Relaxed structures: NbRhAu

In NbRhAu, every Nb atom was replaced by V, Zr or Ta. Each began in the structure of NbRhAu, and the atoms and the lattice relaxed within its symmetry.

NbRhAu (I4mm), relaxed in PBEsol (VASP):
{"group": "I4mm", "cell": {"a": 3.352, "c": 8.559}, "sites": [["Au", "2a", 0, 0, 0.3213], ["Nb", "2a", 0, 0, 0.9989], ["Rh", "2a", 0, 0, 0.6436]]}

NbRhAu (I4mm), relaxed in N12 (VASP):
{"group": "I4mm", "cell": {"a": 3.357, "c": 8.634}, "sites": [["Au", "2a", 0, 0, 0.3212], ["Nb", "2a", 0, 0, 0.0008], ["Rh", "2a", 0, 0, 0.6418]]}

VRhAu (I4mm), unstable to distortion according to a learned potential, relaxed in PBEsol (VASP):
{"group": "I4mm", "cell": {"a": 3.191, "c": 8.605}, "sites": [["Au", "2a", 0, 0, 0.3239], ["Rh", "2a", 0, 0, 0.6355], ["V", "2a", 0, 0, 0.0044]]}

VRhAu (I4mm), unstable to distortion according to a learned potential, relaxed in N12 (VASP):
{"group": "I4mm", "cell": {"a": 3.19, "c": 8.713}, "sites": [["Au", "2a", 0, 0, 0.3241], ["Rh", "2a", 0, 0, 0.6339], ["V", "2a", 0, 0, 0.0059]]}

ZrRhAu (I4mm), relaxed in r2SCAN (VASP):
{"group": "I4mm", "cell": {"a": 3.446, "c": 8.897}, "sites": [["Au", "2a", 0, 0, 0.3224], ["Rh", "2a", 0, 0, 0.6436], ["Zr", "2a", 0, 0, 0.9978]]}

ZrRhAu (I4mm), relaxed in N12 (VASP):
{"group": "I4mm", "cell": {"a": 3.426, "c": 8.868}, "sites": [["Au", "2a", 0, 0, 0.3217], ["Rh", "2a", 0, 0, 0.6435], ["Zr", "2a", 0, 0, 0.9986]]}

TaRhAu (I4mm), relaxed in PBEsol (VASP):
{"group": "I4mm", "cell": {"a": 3.349, "c": 8.562}, "sites": [["Au", "2a", 0, 0, 0.3216], ["Rh", "2a", 0, 0, 0.6434], ["Ta", "2a", 0, 0, 0.9988]]}

TaRhAu (I4mm), relaxed in N12 (VASP):
{"group": "I4mm", "cell": {"a": 3.35, "c": 8.632}, "sites": [["Au", "2a", 0, 0, 0.3215], ["Rh", "2a", 0, 0, 0.6413], ["Ta", "2a", 0, 0, 0.001]]}

VRhAu (I4mm), held on the lattice of NbRhAu, spin-polarized, relaxed in r2SCAN (VASP):
{"group": "I4mm", "cell": {"a": 3.374, "c": 8.648}, "sites": [["Au", "2a", 0, 0, 0.3223], ["Rh", "2a", 0, 0, 0.6357], ["V", "2a", 0, 0, 0.0057]]}

VRhAu (I4mm), held on the lattice of NbRhAu, spin-polarized, relaxed in PBEsol (VASP):
{"group": "I4mm", "cell": {"a": 3.352, "c": 8.559}, "sites": [["Au", "2a", 0, 0, 0.3221], ["Rh", "2a", 0, 0, 0.6365], ["V", "2a", 0, 0, 0.0052]]}

VRhAu (I4mm), held on the lattice of NbRhAu, spin-polarized, relaxed in N12 (VASP):
{"group": "I4mm", "cell": {"a": 3.357, "c": 8.636}, "sites": [["Au", "2a", 0, 0, 0.322], ["Rh", "2a", 0, 0, 0.635], ["V", "2a", 0, 0, 0.0068]]}
